Relaxed structures: SnPtS2Te2

In SnPtS2Te2, one Te atom in 8 (site 3 of 3) was replaced by Cl, As or Br. All runs used one cell of 24 atoms, in which the atoms and the lattice relaxed.

SnPtS2Te2 (Cm), relaxed in PBEsol (VASP):
{"group": "Cm", "cell": {"a": 13.113, "b": 7.589, "c": 7.754, "beta": 126.18}, "sites": [["Pt", "4b", 0.1204, 0.2527, 0.6158], ["S", "2a", 0.1215, 0, 0.4137], ["S", "2a", 0.1237, 0.5, 0.4175], ["S", "4b", 0.3898, 0.2405, 0.3833], ["Sn", "2a", 0.3609, 0, 0.5893], ["Sn", "2a", 0.386, 0, 0.1458], ["Te", "2a", 0.113, 0, 0.8415], ["Te", "2a", 0.1337, 0.5, 0.8674], ["Te", "4b", 0.3705, 0.2724, 0.8632]]}

Cl substituting for Te (site 3 of 3) in SnPtS2Te2 (Cm), 1 in 8, relaxed in PBEsol (VASP):
24
Lattice="0.0183 -7.6222 0.012 6.4969 3.7954 -0.1251 4.1117 -0.0295 12.3357" pbc="T T T"
Sn 4.429 -0.051 0.787
S 3.341 -1.834 2.348
S 3.498 -5.779 2.373
S 6.31 -3.817 2.455
S 6.303 -0.022 2.5
Sn 2.114 0.058 3.599
Pt 5.352 -1.905 3.735
Pt 5.367 1.839 3.736
Te 4.227 -3.845 5.126
Cl 7.38 1.887 5.107
Te 7.5 -1.779 5.267
Te 4.399 -0.057 5.349
Sn 6.355 -3.745 7.048
S 5.443 -5.678 8.437
S 5.342 -1.981 8.504
S 8.322 -3.881 8.621
S 8.269 -0.07 8.599
Sn 4.096 -3.874 9.817
Pt 7.373 -1.978 9.895
Pt 7.377 1.875 9.873
Te 6.264 -0.041 11.309
Te 9.555 -2.179 11.393
Te 9.559 2.016 11.39
Te 6.455 -3.874 11.489

As substituting for Te (site 3 of 3) in SnPtS2Te2 (Cm), 1 in 8, relaxed in PBEsol (VASP):
24
Lattice="0.0158 -7.2727 0.0318 6.6373 3.624 -0.0648 4.3387 -0.0595 12.5984" pbc="T T T"
Sn 4.401 -0.005 0.983
S 3.385 -5.497 2.467
S 3.496 -1.853 2.46
S 6.422 -3.62 2.584
S 6.391 0.039 2.555
Sn 2.111 -0.062 3.762
Pt 5.488 -1.77 3.888
Pt 5.446 1.843 3.865
As 7.501 1.673 5.219
Te 4.37 -3.596 5.415
Te 7.655 -1.481 5.389
Te 4.455 0.04 5.503
Sn 6.729 -3.782 7.134
S 5.739 -5.569 8.727
S 5.763 -1.934 8.689
S 8.648 -3.733 8.832
S 8.689 -0.094 8.83
Sn 4.425 -3.729 9.942
Pt 7.717 -1.932 10.139
Pt 7.707 1.741 10.131
Te 6.575 -0.097 11.64
Te 9.857 -2.125 11.678
Te 9.855 1.954 11.65
Te 6.691 -3.721 11.772

Br substituting for Te (site 3 of 3) in SnPtS2Te2 (Cm), 1 in 8, spin-polarized, relaxed in PBEsol (VASP):
24
Lattice="0.0064 -7.6373 0.0019 6.5155 3.8132 -0.1345 4.0928 -0.0062 12.3573" pbc="T T T"
Sn 4.434 -0.036 0.772
S 3.48 -5.772 2.334
S 3.34 -1.82 2.326
S 6.3 -3.824 2.446
S 6.298 -0.023 2.492
Sn 2.117 0.082 3.573
Pt 5.343 -1.908 3.722
Pt 5.369 1.846 3.727
Te 4.225 -3.854 5.11
Br 7.486 1.823 5.197
Te 7.493 -1.786 5.252
Te 4.391 -0.05 5.326
Sn 6.336 -3.725 7.057
S 5.414 -5.65 8.454
S 5.327 -1.957 8.516
S 8.3 -3.848 8.632
S 8.258 -0.03 8.611
Sn 4.072 -3.849 9.835
Pt 7.357 -1.946 9.904
Pt 7.368 1.916 9.889
Te 6.254 -0.004 11.317
Te 9.542 -2.138 11.397
Te 9.553 2.057 11.4
Te 6.442 -3.847 11.497
